Relaxed structures: Bi5SbTe9

Sheets with different numbers of (001) layers were taken from layered Bi5SbTe9, stacked as in the bulk. Indices refer to the conventional cell of the ordered crystal (Cm). On the hexagonal axes of the simpler crystal in which Sb and Bi aren't told apart, (001) is of the type {0001}. Each sheet stands free in vacuum, and its atoms and in-plane lattice relaxed.

Bi5SbTe9 (Cm), relaxed in PBE+D3(BJ) (VASP):
{"group": "Cm", "cell": {"a": 7.564, "b": 13.103, "c": 10.401, "beta": 104.0}, "sites": [["Bi", "2a", 0.2686, 0, 0.7992], ["Bi", "4b", 0.0662, 0.3331, 0.1993], ["Bi", "4b", 0.2666, 0.3325, 0.8015], ["Sb", "2a", 0.0666, 0, 0.2007], ["Te", "2a", 0.1691, 0.5, 0.0019], ["Te", "2a", 0.3746, 0.5, 0.6291], ["Te", "2a", 0.447, 0, 0.3694], ["Te", "4b", 0.1664, 0.1648, 0.0021], ["Te", "4b", 0.3774, 0.1678, 0.6272], ["Te", "4b", 0.4604, 0.3379, 0.3697]]}

A sheet of Bi5SbTe9 (Cm), 1 layer, relaxed in PBE+D3(BJ) (VASP):
15
Lattice="7.5081 0 0 -3.754 6.5023 0 0 0 20.4933" pbc="T T F"
Te 0 0 6.49
Te 3.754 2.167 6.469
Te 0 4.335 6.469
Bi 4.992 0 8.227
Bi 1.258 2.179 8.227
Bi -2.496 4.323 8.227
Te 2.487 0 10.285
Te -1.244 2.154 10.285
Te 2.51 4.348 10.285
Sb 0 0 12.304
Bi 3.754 2.167 12.3
Bi 0 4.335 12.3
Te 5.093 0 14.023
Te 1.208 2.092 14.023
Te -2.546 4.411 14.023

A sheet of Bi5SbTe9 (Cm), 2 layers, relaxed in PBE+D3(BJ) (VASP):
30
Lattice="7.5328 0 0 -3.7664 6.5237 0 0 0 30.5859" pbc="T T F"
Te 7.531 0 6.48
Te 3.763 2.174 6.456
Te -0.003 4.35 6.456
Bi 5.003 0 8.207
Bi 1.26 2.187 8.207
Bi 5.027 4.336 8.207
Te 2.484 0 10.258
Te 6.286 2.154 10.259
Te 2.52 4.37 10.259
Sb 7.529 0 12.274
Bi 3.764 2.175 12.255
Bi -0.003 4.348 12.255
Te 5.084 0 13.989
Te 1.22 2.117 13.989
Te 4.986 4.407 13.989
Te 2.525 0 16.612
Te 6.267 2.188 16.596
Te 2.501 4.335 16.596
Bi 7.519 0 18.345
Bi 3.77 2.185 18.367
Bi 0.003 4.339 18.367
Te 5.013 0 20.403
Te 1.256 2.158 20.404
Te -2.511 4.366 20.404
Sb 2.509 0 22.413
Bi 6.273 2.176 22.416
Bi 2.507 4.348 22.416
Te 0.088 0 24.126
Te 3.718 2.096 24.129
Te -0.049 4.428 24.129
